Relaxed structures: Ag4TeSeS6

In Ag4TeSeS6, every Ag atom was replaced by Cu or Au. Each began in the structure of Ag4TeSeS6, and the atoms and the lattice relaxed within its symmetry.

Ag4TeSeS6 (P1), relaxed in r2SCAN (VASP):
12
Lattice="3.3334 -5.6783 -0.0436 3.3899 5.7135 -0.1303 -3.3347 -0.0708 7.3002" pbc="T T T"
Ag 3.266 2.531 0.175
S 0.597 -0.488 2.191
S 3.715 1.449 2.423
S 3.857 -2.578 2.672
Te 1.609 1.194 3.543
Ag 1.816 5.111 3.479
Ag 1.582 -2.52 3.885
S -1.051 0.33 5.944
S 1.91 -1.507 6.155
S -1.143 -3.073 6.443
Se -0.098 -1.279 7.142
Ag 0.01 -5.165 7.185

Ag4TeSeS6 (P1), relaxed in GAM (VASP):
12
Lattice="3.4412 -5.9172 -0.1612 3.4777 5.9382 -0.1184 -3.5321 0.0204 7.8669" pbc="T T T"
Ag 3.38 2.459 0.083
S 0.544 -0.248 2.49
S 3.678 1.637 2.599
S 3.947 -2.57 2.815
Te 1.606 1.449 3.707
Ag 1.749 5.483 3.802
Ag 1.567 -2.413 3.994
S 1.833 -1.592 6.527
S -1.133 0.207 6.471
S -1.195 -3.209 6.903
Se -0.128 -1.428 7.526
Ag -0.018 -5.432 7.678

Cu4TeSeS6 (P1), relaxed in PBEsol (VASP) (doubtful: it relaxed to a cell whose proportions differ from the given one's by over 8%):
12
Lattice="3.1482 -5.3615 -0.2393 3.146 5.3597 -0.2128 -3.4225 0.0176 6.9414" pbc="T T T"
Se 3.166 -1.294 -0.169
S 0.231 -0.371 2.012
S 3.412 1.561 2.03
S 3.47 -2.028 2.658
Cu 1.567 5.231 3.134
Cu 1.309 -2.042 3.253
Te 1.398 1.25 3.398
S 1.65 -1.559 5.481
S -1.391 0.327 5.575
S -1.327 -3.204 6.403
Cu -0.183 -5.194 6.476
Cu -0.378 2.079 6.708

Au4TeSeS6 (P1), relaxed in PBEsol (VASP) (doubtful: two programs disagree under PBEsol):
12
Lattice="3.3985 -5.6339 -0.1246 3.1051 5.4588 -0.4095 -3.5378 -0.0931 7.8713" pbc="T T T"
Au 2.747 2.592 0.154
Au 2.93 -4.594 0.436
S 0.372 -0.586 1.945
S 3.47 1.307 1.965
S 0.392 3.073 3.14
Te 1.511 1.049 3.559
Au -0.869 -0.581 3.973
Au 1.282 -2.983 4.196
S 1.73 -1.851 6.155
S -1.256 0.151 6.157
S 1.557 2.307 6.524
Se -0.24 -1.41 7.33

Au4TeSeS6 (P1), held on the lattice of Ag4TeSeS6, relaxed in r2SCAN (VASP):
12
Lattice="3.3321 -5.678 -0.0421 3.3902 5.7141 -0.1301 -3.3324 -0.0722 7.2984" pbc="T T T"
Au 3.004 2.851 0.31
Au 3.197 -4.545 0.417
S 0.737 -0.436 1.926
S 3.779 1.558 2.112
S 0.528 3.041 2.772
Te 1.763 1.103 3.435
Au 1.371 -2.934 3.981
Au 1.528 4.654 4.03
S -0.819 0.328 5.677
S 2.045 -1.675 5.83
S -1.142 -2.973 6.503
Se 0.091 -1.219 6.984

Au4TeSeS6 (P1), held on the lattice of Ag4TeSeS6, relaxed in PBEsol (VASP):
12
Lattice="3.3225 -5.598 -0.0073 3.3663 5.6259 -0.0877 -3.2409 -0.0652 6.9526" pbc="T T T"
Au 3.086 2.86 0.299
Au 3.186 -4.522 0.421
S 0.705 -0.53 1.867
S 3.792 1.454 2.045
S 0.557 2.985 2.622
Te 1.76 1.034 3.416
Au 1.517 -2.936 3.786
Au 1.485 4.643 3.87
S -0.807 0.43 5.432
S 2.115 -1.562 5.58
S -1.05 -2.941 6.155
Se 0.118 -1.164 6.776
